Relaxed structures: Ni2SiO4

In Ni2SiO4, every O atom was replaced by S or Se. Each began in the structure of Ni2SiO4, and the atoms and the lattice relaxed within its symmetry.

Ni2SiS4 (Fd-3m), relaxed in PBEsol (VASP):
{"group": "Fd-3m", "origin": 2, "cell": {"a": 9.517}, "sites": [["Ni", "16c", 0, 0, 0], ["S", "32e", 0.0087, 0.0087, 0.2413], ["Si", "8b", 0.125, 0.125, 0.625]]}
